Relaxed structures: W3MoS8

The amount of Ta in W3MoS8 was varied, by putting it in place of one W atom (site 1 of 2) in cells of 36 and 24 atoms. In each cell the atoms and the lattice relaxed.

Ta substituting for W (site 1 of 2) in W3MoS8 (P-6m2), 11.1% Ta, spin-polarized, relaxed in r2SCAN+D3(BJ) (VASP):
{"group": "P31m", "cell": {"a": 5.516, "c": 24.606}, "sites": [["Mo", "3c", 0, 0.3333, 0.9995], ["S", "1a", 0, 0, 0.0624], ["S", "1a", 0, 0, 0.4372], ["S", "1a", 0, 0, 0.5637], ["S", "1a", 0, 0, 0.9365], ["S", "2b", "1/3", "2/3", 0.0624], ["S", "2b", "1/3", "2/3", 0.4372], ["S", "2b", "1/3", "2/3", 0.5636], ["S", "2b", "1/3", "2/3", 0.9365], ["S", "3c", 0, 0.3333, 0.3129], ["S", "3c", 0, 0.3333, 0.1865], ["S", "3c", 0, 0.339, 0.8138], ["S", "3c", 0, 0.339, 0.6869], ["Ta", "1a", 0, 0, 0.7504], ["W", "1a", 0, 0, 0.2497], ["W", "2b", "1/3", "2/3", 0.2497], ["W", "2b", "1/3", "2/3", 0.7504], ["W", "3c", 0, 0.3333, 0.5004]]}

Ta substituting for W (site 1 of 2) in W3MoS8 (P-6m2), 16.7% Ta, spin-polarized, relaxed in r2SCAN+D3(BJ) (VASP):
24
Lattice="1.594 -2.7608 0 1.594 2.7608 0 0 0 49.3405" pbc="T T T"
Mo 1.594 -0.92 0.045
S 1.594 0.92 1.593
S 1.594 -0.92 4.631
W 1.594 0.92 6.185
S 1.594 -0.92 7.739
S 1.594 0.92 10.778
W 1.594 -0.92 12.331
S 1.594 0.92 13.885
S 1.594 -0.92 16.904
Ta 1.594 0.92 18.502
S 1.594 -0.92 20.099
S 1.594 0.92 23.109
Mo 1.594 -0.92 24.657
S 1.594 0.92 26.203
S 1.594 -0.92 29.243
W 1.594 0.92 30.798
S 1.594 -0.92 32.352
S 1.594 0.92 35.421
W 1.594 -0.92 36.975
S 1.594 0.92 38.531
S 1.594 -0.92 41.643
W 1.594 0.92 43.198
S 1.594 -0.92 44.754
S 1.594 0.92 47.838
